Relaxed structures: MnS

In MnS, every Mn atom was replaced by Fe, Ni, Zn or Cd. Each began in the structure of MnS, and the atoms and the lattice relaxed within its symmetry.

MnS (I-4m2), spin-polarized, relaxed in PBE (VASP):
{"group": "I-4m2", "cell": {"a": 3.912, "c": 5.378}, "sites": [["Mn", "2a", 0, 0, 0], ["S", "2d", 0, 0.5, 0.75]]}

MnS (I-4m2), spin-polarized, relaxed in LDA (SIESTA):
{"group": "I-4m2", "cell": {"a": 3.757, "c": 5.12}, "sites": [["Mn", "2a", 0, 0, 0], ["S", "2d", 0, 0.5, 0.75]]}

FeS (I-4m2), spin-polarized, unstable to distortion according to a learned potential, relaxed in PBE (VASP):
{"group": "I-4m2", "cell": {"a": 3.594, "c": 5.193}, "sites": [["Fe", "2a", 0, 0, 0], ["S", "2d", 0, 0.5, 0.75]]}

FeS (I-4m2), spin-polarized, unstable to distortion according to a learned potential, relaxed in r2SCAN (our DFT code) (doubtful: it relaxed to a cell whose proportions differ from the given one's by over 8%):
{"group": "I-4m2", "cell": {"a": 3.854, "c": 5.104}, "sites": [["Fe", "2a", 0, 0, 0], ["S", "2d", 0, 0.5, 0.75]]}

FeS (I-4m2), spin-polarized, unstable to distortion according to a learned potential, relaxed in LDA (SIESTA) (doubtful: the cells may be in different spin or electronic states, so their differences needn't come from the stated change):
{"group": "I-4m2", "cell": {"a": 3.44, "c": 4.816}, "sites": [["Fe", "2a", 0, 0, 0], ["S", "2d", 0, 0.5, 0.75]]}

NiS (F-43m), relaxed in PBE (VASP):
{"group": "F-43m", "cell": {"a": 5.047}, "sites": [["Ni", "4a", 0, 0, 0], ["S", "4d", 0.25, 0.25, 0.75]]}

NiS (started in F-43m), relaxed in r2SCAN (our DFT code):
{"group": "I-4m2", "cell": {"a": 3.533, "c": 5.014}, "sites": [["Ni", "2a", 0, 0, 0], ["S", "2d", 0, 0.5, 0.75]]}

NiS (started in F-43m), relaxed in LDA (SIESTA):
{"group": "I-4m2", "cell": {"a": 3.487, "c": 4.939}, "sites": [["Ni", "2a", 0, 0, 0], ["S", "2d", 0, 0.5, 0.75]]}

ZnS (F-43m), relaxed in PBE (VASP):
{"group": "F-43m", "cell": {"a": 5.447}, "sites": [["S", "4d", 0.25, 0.25, 0.75], ["Zn", "4a", 0, 0, 0]]}

CdS (F-43m), relaxed in PBE (VASP):
{"group": "F-43m", "cell": {"a": 5.937}, "sites": [["Cd", "4a", 0, 0, 0], ["S", "4c", 0.25, 0.25, 0.25]]}

CdS (I-4m2), held on the lattice of MnS, relaxed in PBE (VASP):
{"group": "I-4m2", "cell": {"a": 3.912, "c": 5.378}, "sites": [["Cd", "2a", 0, 0, 0], ["S", "2d", 0, 0.5, 0.75]]}

CdS (I-4m2), held on the lattice of MnS, relaxed in LDA (SIESTA):
{"group": "I-4m2", "cell": {"a": 3.755, "c": 5.122}, "sites": [["Cd", "2a", 0, 0, 0], ["S", "2d", 0, 0.5, 0.75]]}
